Relaxed structures: AuCuIn2Te4

The amount of Cd in AuCuIn2Te4 was varied, by putting it in place of one In atom (site 1 of 2) in cells of 40 and 16 atoms. In each cell the atoms and the lattice relaxed.

AuCuIn2Te4 (I-4), relaxed in optB86b-vdW (VASP):
{"group": "I-4", "cell": {"a": 6.338, "c": 12.736}, "sites": [["Au", "2c", 0, 0.5, 0.25], ["Cu", "2a", 0, 0, 0], ["In", "2b", 0, 0, 0.5], ["In", "2d", 0, 0.5, 0.75], ["Te", "8g", 0.2249, 0.7612, 0.1203]]}

AuCuIn2Te4 (I-4), relaxed in vdW-DF3-opt2 (Quantum ESPRESSO):
{"group": "I-4", "cell": {"a": 6.344, "c": 12.745}, "sites": [["Au", "2c", 0, 0.5, 0.25], ["Cu", "2a", 0, 0, 0], ["In", "2b", 0, 0, 0.5], ["In", "2d", 0, 0.5, 0.75], ["Te", "8g", 0.2257, 0.7617, 0.1201]]}

AuCuIn2Te4 (I-4), relaxed in r2SCAN+D4+SOC (our DFT code):
{"group": "I-4", "cell": {"a": 6.3, "c": 12.637}, "sites": [["Au", "2c", 0, 0.5, 0.25], ["Cu", "2a", 0, 0, 0], ["In", "2b", 0, 0, 0.5], ["In", "2d", 0, 0.5, 0.75], ["Te", "8g", 0.2261, 0.7608, 0.1205]]}

AuCuIn2Te4 (I-4), relaxed in optB88-vdW (CP2K):
{"group": "I-4", "cell": {"a": 6.433, "c": 12.929}, "sites": [["Au", "2c", 0, 0.5, 0.25], ["Cu", "2a", 0, 0, 0], ["In", "2b", 0, 0, 0.5], ["In", "2d", 0, 0.5, 0.75], ["Te", "8g", 0.2268, 0.761, 0.1204]]}

Cd substituting for In (site 1 of 2) in AuCuIn2Te4 (I-4), 10% Cd, relaxed in r2SCAN (our DFT code):
{"group": "I-4", "cell": {"a": 14.144, "c": 12.659}, "sites": [["Au", "2c", 0, 0.5, 0.25], ["Au", "8g", 0.0984, 0.7991, 0.7494], ["Cd", "2b", 0, 0, 0.5], ["Cu", "2a", 0, 0, 0], ["Cu", "8g", 0.0993, 0.3002, 0.5009], ["In", "2d", 0, 0.5, 0.75], ["In", "8g", 0.1012, 0.2996, 0.0004], ["In", "8g", 0.1017, 0.8024, 0.2509], ["Te", "8g", 0.0389, 0.6504, 0.379], ["Te", "8g", 0.0497, 0.1618, 0.6196], ["Te", "8g", 0.0504, 0.1383, 0.1211], ["Te", "8g", 0.0606, 0.6501, 0.8806], ["Te", "8g", 0.2372, 0.2497, 0.3798]]}

Cd substituting for In (site 1 of 2) in AuCuIn2Te4 (I-4), 10% Cd, relaxed in PBEsol (our DFT code):
{"group": "I-4", "cell": {"a": 14.037, "c": 12.566}, "sites": [["Au", "2c", 0, 0.5, 0.25], ["Au", "8g", 0.0991, 0.7988, 0.7495], ["Cd", "2b", 0, 0, 0.5], ["Cu", "2a", 0, 0, 0], ["Cu", "8g", 0.0992, 0.3, 0.5009], ["In", "2d", 0, 0.5, 0.75], ["In", "8g", 0.101, 0.2994, 0.0005], ["In", "8g", 0.1015, 0.8025, 0.2512], ["Te", "8g", 0.0375, 0.6497, 0.3791], ["Te", "8g", 0.0485, 0.1625, 0.6189], ["Te", "8g", 0.051, 0.1367, 0.1212], ["Te", "8g", 0.0621, 0.6508, 0.8805], ["Te", "8g", 0.2359, 0.2493, 0.3798]]}

Cd substituting for In (site 1 of 2) in AuCuIn2Te4 (I-4), 10% Cd, relaxed in vdW-DF3-opt2 (Quantum ESPRESSO):
{"group": "I-4", "cell": {"a": 14.187, "c": 12.704}, "sites": [["Au", "2c", 0, 0.5, 0.25], ["Au", "8g", 0.0987, 0.7988, 0.7495], ["Cd", "2b", 0, 0, 0.5], ["Cu", "2a", 0, 0, 0], ["Cu", "8g", 0.0992, 0.3001, 0.5008], ["In", "2d", 0, 0.5, 0.75], ["In", "8g", 0.1012, 0.2994, 0.0006], ["In", "8g", 0.1015, 0.8024, 0.251], ["Te", "8g", 0.0382, 0.6503, 0.3792], ["Te", "8g", 0.0492, 0.1621, 0.619], ["Te", "8g", 0.0505, 0.1373, 0.1211], ["Te", "8g", 0.0613, 0.6503, 0.8808], ["Te", "8g", 0.2364, 0.2497, 0.3799]]}

Cd substituting for In (site 1 of 2) in AuCuIn2Te4 (I-4), 10% Cd, relaxed in r2SCAN+D4+SOC (our DFT code):
{"group": "I-4", "cell": {"a": 14.079, "c": 12.597}, "sites": [["Au", "2c", 0, 0.5, 0.25], ["Au", "8g", 0.0989, 0.7989, 0.7496], ["Cd", "2b", 0, 0, 0.5], ["Cu", "2a", 0, 0, 0], ["Cu", "8g", 0.0992, 0.3002, 0.5008], ["In", "2d", 0, 0.5, 0.75], ["In", "8g", 0.1012, 0.2995, 0.0005], ["In", "8g", 0.1018, 0.8026, 0.2511], ["Te", "8g", 0.0387, 0.6501, 0.3787], ["Te", "8g", 0.049, 0.1621, 0.6196], ["Te", "8g", 0.0506, 0.138, 0.1213], ["Te", "8g", 0.0608, 0.6505, 0.8804], ["Te", "8g", 0.237, 0.2495, 0.3797]]}

Cd substituting for In (site 1 of 2) in AuCuIn2Te4 (I-4), 10% Cd, relaxed in optB88-vdW (CP2K):
{"group": "I-4", "cell": {"a": 14.389, "c": 12.888}, "sites": [["Au", "2c", 0, 0.5, 0.25], ["Au", "8g", 0.0979, 0.7985, 0.7494], ["Cd", "2b", 0, 0, 0.5], ["Cu", "2a", 0, 0, 0], ["Cu", "8g", 0.0994, 0.2999, 0.5006], ["In", "2d", 0, 0.5, 0.75], ["In", "8g", 0.1013, 0.2993, 0.0007], ["In", "8g", 0.1014, 0.8024, 0.251], ["Te", "8g", 0.0388, 0.6503, 0.3788], ["Te", "8g", 0.0495, 0.1616, 0.6192], ["Te", "8g", 0.0507, 0.1379, 0.1215], ["Te", "8g", 0.0607, 0.6502, 0.8808], ["Te", "8g", 0.2372, 0.2495, 0.3792]]}

Cd substituting for In (site 1 of 2) in AuCuIn2Te4 (I-4), 25% Cd, relaxed in r2SCAN (our DFT code):
16
Lattice="-3.1603 3.1585 6.3297 -3.1603 3.1585 -6.3297 -6.3128 -6.3093 0" pbc="T T T"
Cu -3.16 3.158 -6.315
Au -6.342 -3.127 -3.172
In -9.46 -0.049 -3.158
In -3.173 0.057 -3.158
Au -6.292 3.135 -3.172
Te -7.742 -1.51 -1.503
Te -4.891 1.518 -1.503
Cu -6.317 0.004 -0.017
Cd -3.16 3.158 0.022
Te -11.122 -1.417 1.521
Te -4.818 -1.427 1.52
Te -7.816 1.435 1.52
Te -1.512 1.425 1.521
Te -8.05 -1.645 4.787
Te -4.583 1.653 4.787
In -6.317 0.004 6.32

Cd substituting for In (site 1 of 2) in AuCuIn2Te4 (I-4), 25% Cd, relaxed in PBEsol (our DFT code):
16
Lattice="-3.1311 3.1308 6.2851 -3.1311 3.1308 -6.2851 -6.2521 -6.2514 0" pbc="T T T"
Cu -3.131 3.131 -6.275
Au -6.276 -3.097 -3.149
In -9.372 -0.05 -3.135
In -3.142 0.06 -3.135
Au -6.238 3.107 -3.149
Te -7.657 -1.503 -1.484
Te -4.857 1.513 -1.484
Cu -6.257 0.005 -0.014
Cd -3.131 3.131 0.026
Te -11.01 -1.386 1.501
Te -4.774 -1.396 1.51
Te -7.74 1.406 1.51
Te -1.504 1.397 1.501
Te -7.995 -1.63 4.751
Te -4.519 1.641 4.751
In -6.257 0.005 6.275

Cd substituting for In (site 1 of 2) in AuCuIn2Te4 (I-4), 25% Cd, relaxed in optB86b-vdW (VASP):
16
Lattice="-3.1615 3.1602 6.3515 -3.1615 3.1602 -6.3515 -6.3149 -6.3122 0" pbc="T T T"
Cu -3.161 3.16 -6.344
Au -6.345 -3.123 -3.184
In -9.466 -0.054 -3.167
In -3.172 0.062 -3.167
Au -6.293 3.131 -3.184
Te -7.738 -1.515 -1.499
Te -4.9 1.524 -1.499
Cu -6.319 0.004 -0.013
Cd -3.161 3.16 0.026
Te -11.12 -1.405 1.519
Te -4.822 -1.418 1.528
Te -7.816 1.426 1.528
Te -1.517 1.413 1.519
Te -8.068 -1.645 4.798
Te -4.569 1.653 4.798
In -6.319 0.004 6.341

Cd substituting for In (site 1 of 2) in AuCuIn2Te4 (I-4), 25% Cd, relaxed in vdW-DF3-opt2 (Quantum ESPRESSO):
16
Lattice="-3.164 3.1629 6.3568 -3.164 3.1629 -6.3568 -6.3193 -6.3172 0" pbc="T T T"
Cu -3.164 3.163 -6.35
Au -6.35 -3.128 -3.186
In -9.471 -0.051 -3.17
In -3.177 0.059 -3.17
Au -6.297 3.137 -3.186
Te -7.748 -1.513 -1.498
Te -4.899 1.522 -1.498
Cu -6.324 0.004 -0.012
Cd -3.164 3.163 0.028
Te -11.134 -1.412 1.519
Te -4.827 -1.423 1.526
Te -7.82 1.432 1.526
Te -1.513 1.42 1.519
Te -8.069 -1.65 4.805
Te -4.578 1.658 4.805
In -6.324 0.004 6.345

Cd substituting for In (site 1 of 2) in AuCuIn2Te4 (I-4), 25% Cd, relaxed in r2SCAN+D4+SOC (our DFT code):
16
Lattice="-3.1443 3.1436 6.3065 -3.1443 3.1436 -6.3065 -6.2761 -6.2747 0" pbc="T T T"
Cu -3.144 3.144 -6.298
Au -6.304 -3.106 -3.16
Au -6.26 3.119 -3.16
In -9.409 -0.048 -3.146
In -3.155 0.061 -3.146
Te -7.694 -1.503 -1.495
Te -4.87 1.515 -1.495
Cu -6.282 0.006 -0.012
Cd -3.144 3.144 0.022
Te -11.056 -1.398 1.515
Te -4.789 -1.416 1.518
Te -7.776 1.428 1.518
Te -1.509 1.41 1.515
Te -8.011 -1.631 4.763
Te -4.554 1.644 4.763
In -6.282 0.006 6.297

Cd substituting for In (site 1 of 2) in AuCuIn2Te4 (I-4), 25% Cd, relaxed in HSE06 (our DFT code) (doubtful: the k-mesh, or the interpolation on it, may be too coarse):
16
Lattice="-3.1679 3.1661 6.3126 -3.1679 3.1661 -6.3126 -6.3376 -6.334 0" pbc="T T T"
Cu -3.168 3.166 -6.292
Au -6.353 -3.144 -3.162
In -9.487 -0.059 -3.154
In -3.186 0.057 -3.154
Au -6.321 3.142 -3.162
Te -7.783 -1.528 -1.509
Te -4.891 1.526 -1.509
Cu -6.337 -0.001 -0.023
Cd -3.168 3.166 0.014
Te -4.823 -1.46 1.523
Te -11.147 -1.444 1.536
Te -1.526 1.442 1.536
Te -7.85 1.458 1.523
Te -8.052 -1.651 4.768
Te -4.622 1.649 4.768
In -6.337 -0.001 6.299

Cd substituting for In (site 1 of 2) in AuCuIn2Te4 (I-4), 25% Cd, relaxed in optB88-vdW (CP2K):
16
Lattice="-3.2111 3.2059 6.4537 -3.2111 3.2059 -6.4537 -6.42 -6.4096 0" pbc="T T T"
Au -6.451 -3.17 -3.235
In -9.621 -0.058 -3.218
In -3.221 0.06 -3.218
Au -6.391 3.172 -3.235
Te -7.88 -1.545 -1.525
Te -4.962 1.548 -1.525
In -3.21 -3.205 -0.001
Cu -6.421 0.001 -0.031
Cd -3.211 3.206 0.041
Te -11.305 -1.436 1.549
Te -1.537 1.438 1.549
Te -4.903 -1.451 1.555
Te -7.939 1.453 1.555
Te -8.185 -1.666 4.875
Te -4.657 1.668 4.875
Cu -3.211 3.206 6.444
